Relaxed structures: BaAgZn2

Films of BaAgZn2 with (11-20) faces were cut to different thicknesses. Each has the bulk's composition, and bare surfaces. The in-plane lattice was held at the bulk's, and all atoms relaxed.

BaAgZn2 (R3m), relaxed in PBEsol:
{"group": "R3m", "cell": {"a": 4.476, "c": 17.077}, "sites": [["Ag", "3a", 0, 0, 0.1924], ["Ba", "3a", 0, 0, 0.0004], ["Zn", "3a", 0, 0, 0.4967], ["Zn", "3a", 0, 0, 0.808]]}

BaAgZn2 (R3m), relaxed in r2SCAN+SOC:
{"group": "R3m", "cell": {"a": 4.511, "c": 17.437}, "sites": [["Ag", "3a", 0, 0, 0.192], ["Ba", "3a", 0, 0, 0.0006], ["Zn", "3a", 0, 0, 0.496], ["Zn", "3a", 0, 0, 0.8087]]}

The (11-20) surface of BaAgZn2 (R3m), 4.5 Å film, relaxed in r2SCAN:
8
Lattice="7.8066 -0.0526 0 -2.5535 5.8372 0 0 0 15.2383" pbc="T T F"
Ba 2.627 2.946 6.42
Ag 0.08 5.192 6.476
Zn 5.123 0.639 6.57
Zn -1.193 2.789 6.566
Zn -0.057 3.584 8.668
Zn 1.433 5.681 8.672
Ba 0 0.053 8.818
Ag 5.26 2.247 8.762

The (11-20) surface of BaAgZn2 (R3m), 4.5 Å film, relaxed in PBEsol:
8
Lattice="7.6888 -0.0004 0 -2.4766 5.74 0 0 0 15.2383" pbc="T T F"
Ba 2.605 2.907 6.504
Ag 0.115 5.126 6.481
Zn 5.063 0.646 6.552
Zn -1.171 2.769 6.556
Ba -0.001 0.037 8.734
Zn -0.02 3.517 8.686
Zn 1.436 5.639 8.683
Ag 5.198 2.256 8.757

The (11-20) surface of BaAgZn2 (R3m), 4.5 Å film, relaxed in r2SCAN+SOC:
8
Lattice="7.8049 -0.0515 0 -2.5522 5.8358 0 0 0 15.2383" pbc="T T F"
Ba 2.625 2.944 6.422
Ag 0.083 5.19 6.477
Zn 5.121 0.639 6.569
Zn -1.193 2.79 6.565
Zn -0.057 3.583 8.669
Zn 1.433 5.682 8.673
Ba -0.001 0.052 8.816
Ag 5.262 2.246 8.761

The (11-20) surface of BaAgZn2 (R3m), 6.7 Å film, relaxed in r2SCAN:
12
Lattice="7.8066 -0.0526 0 -2.5535 5.8372 0 0 0 17.4766" pbc="T T F"
Ba 2.49 2.931 5.961
Ag 0.235 5.163 6.756
Zn 4.952 0.792 7.026
Zn 6.395 2.895 6.96
Ba 0.23 0.126 8.738
Ag 4.354 2.766 8.738
Zn 0.359 3.362 8.738
Zn 2.437 4.772 8.738
Zn 4.952 0.792 10.45
Zn 6.395 2.895 10.516
Ag 0.235 5.163 10.72
Ba 2.49 2.931 11.516

The (11-20) surface of BaAgZn2 (R3m), 6.7 Å film, relaxed in PBEsol:
12
Lattice="7.6888 -0.0004 0 -2.4766 5.74 0 0 0 17.4766" pbc="T T F"
Ba 2.454 2.879 6.005
Ag 0.27 5.104 6.779
Zn 4.905 0.812 7.021
Zn 6.314 2.926 6.95
Ba 0.222 0.121 8.738
Ag 4.304 2.756 8.738
Zn 0.375 3.306 8.738
Zn 2.429 4.721 8.738
Zn 4.905 0.812 10.456
Zn 6.314 2.926 10.526
Ag 0.27 5.104 10.698
Ba 2.454 2.879 11.471

The (11-20) surface of BaAgZn2 (R3m), 6.7 Å film, relaxed in r2SCAN+SOC:
12
Lattice="7.8049 -0.0515 0 -2.5522 5.8358 0 0 0 17.4766" pbc="T T F"
Ba 2.492 2.932 5.958
Ag 0.235 5.159 6.753
Zn 4.948 0.791 7.03
Zn 6.392 2.896 6.96
Ba 0.233 0.13 8.738
Ag 4.353 2.768 8.738
Zn 0.359 3.366 8.738
Zn 2.441 4.769 8.738
Zn 4.948 0.791 10.446
Zn 6.392 2.896 10.516
Ag 0.235 5.159 10.724
Ba 2.492 2.932 11.518

The (11-20) surface of BaAgZn2 (R3m), 9.0 Å film, relaxed in r2SCAN:
16
Lattice="7.8066 -0.0526 0 -2.5535 5.8372 0 0 0 19.715" pbc="T T F"
Ba 2.586 3.013 6.249
Zn 5.001 0.743 6.568
Zn 6.394 2.938 6.615
Ag 0.143 5.192 6.589
Zn 0.042 3.499 8.704
Ba -2.537 5.808 8.697
Ag 5.22 2.209 8.842
Zn 1.677 5.513 8.781
Zn -0.949 2.62 10.934
Ag 0.04 5.154 10.873
Zn 5.222 0.554 11.011
Ba 2.643 2.863 11.018
Zn 3.768 0.045 13.1
Ag 5.323 2.247 13.126
Zn -0.179 3.688 13.147
Ba -0.04 0.12 13.466

The (11-20) surface of BaAgZn2 (R3m), 9.0 Å film, relaxed in PBEsol:
16
Lattice="7.6888 -0.0004 0 -2.4766 5.74 0 0 0 19.715" pbc="T T F"
Ba 2.578 2.955 6.359
Zn 4.971 0.732 6.559
Zn 6.308 2.96 6.602
Ag 0.174 5.122 6.6
Zn 0.056 3.449 8.721
Ba -2.463 5.717 8.703
Ag 5.15 2.23 8.832
Zn 1.664 5.474 8.78
Zn -0.942 2.604 10.935
Ag 0.067 5.1 10.883
Zn 5.139 0.579 10.994
Ba 2.62 2.847 11.012
Zn 3.702 0.09 13.113
Ag 5.257 2.252 13.115
Zn -0.112 3.602 13.156
Ba -0.028 0.085 13.356

The (11-20) surface of BaAgZn2 (R3m), 9.0 Å film, relaxed in r2SCAN+SOC:
16
Lattice="7.8049 -0.0515 0 -2.5522 5.8358 0 0 0 19.715" pbc="T T F"
Ba 2.582 3.015 6.244
Zn 4.994 0.749 6.57
Zn 6.39 2.943 6.614
Ag 0.143 5.191 6.59
Zn 0.046 3.494 8.704
Ba -2.532 5.803 8.697
Ag 5.225 2.205 8.841
Zn 1.677 5.511 8.781
Zn -0.949 2.619 10.934
Ag 0.047 5.149 10.874
Zn 5.224 0.551 11.011
Ba 2.646 2.859 11.017
Zn 3.764 0.051 13.101
Ag 5.322 2.247 13.125
Zn -0.185 3.693 13.145
Ba -0.044 0.123 13.471

The (11-20) surface of BaAgZn2 (R3m), 11.2 Å film, relaxed in r2SCAN:
20
Lattice="7.8066 -0.0526 0 -2.5535 5.8372 0 0 0 21.9533" pbc="T T F"
Ba 2.55 3.041 6.205
Zn 4.961 0.782 6.573
Zn 6.349 2.978 6.581
Ag 0.117 5.208 6.579
Ba -2.526 5.828 8.648
Zn 0.03 3.492 8.736
Ag 5.232 2.225 8.833
Zn 1.659 5.517 8.757
Zn 5.17 0.583 10.977
Zn -1.05 2.729 10.977
Ba 2.65 2.833 10.977
Ag 0.176 5.105 10.977
Ag 5.232 2.225 13.12
Zn 0.03 3.492 13.217
Zn 1.659 5.517 13.196
Ba -2.526 5.828 13.305
Zn 4.961 0.782 15.38
Zn 6.349 2.978 15.372
Ag 0.117 5.208 15.374
Ba 2.55 3.041 15.748

The (11-20) surface of BaAgZn2 (R3m), 11.2 Å film, relaxed in PBEsol:
20
Lattice="7.6888 -0.0004 0 -2.4766 5.74 0 0 0 21.9533" pbc="T T F"
Ba 2.541 2.967 6.325
Zn 4.934 0.762 6.573
Zn 6.306 2.968 6.573
Ag 0.158 5.128 6.594
Ba -2.453 5.732 8.686
Ag 5.162 2.241 8.82
Zn 0.048 3.448 8.758
Zn 1.637 5.486 8.77
Zn 5.104 0.613 10.977
Zn -1.09 2.748 10.977
Ba 2.624 2.829 10.977
Ag 0.182 5.072 10.977
Ag 5.162 2.241 13.134
Zn 0.048 3.448 13.196
Zn 1.637 5.486 13.183
Ba -2.453 5.732 13.267
Zn 4.934 0.762 15.38
Zn 6.306 2.968 15.381
Ag 0.158 5.128 15.36
Ba 2.541 2.967 15.628

The (11-20) surface of BaAgZn2 (R3m), 11.2 Å film, relaxed in r2SCAN+SOC:
20
Lattice="7.8049 -0.0515 0 -2.5522 5.8358 0 0 0 21.9533" pbc="T T F"
Ba 2.551 3.037 6.206
Zn 4.962 0.781 6.574
Zn 6.354 2.974 6.583
Ag 0.121 5.203 6.58
Ba -2.525 5.826 8.647
Zn 0.03 3.493 8.738
Ag 5.232 2.226 8.833
Zn 1.651 5.524 8.759
Zn 5.17 0.584 10.977
Zn -1.058 2.735 10.977
Ba 2.648 2.833 10.977
Ag 0.175 5.104 10.977
Ag 5.232 2.226 13.12
Zn 0.03 3.493 13.216
Zn 1.651 5.524 13.194
Ba -2.525 5.826 13.306
Zn 4.962 0.781 15.379
Zn 6.354 2.974 15.371
Ag 0.121 5.203 15.373
Ba 2.551 3.037 15.748
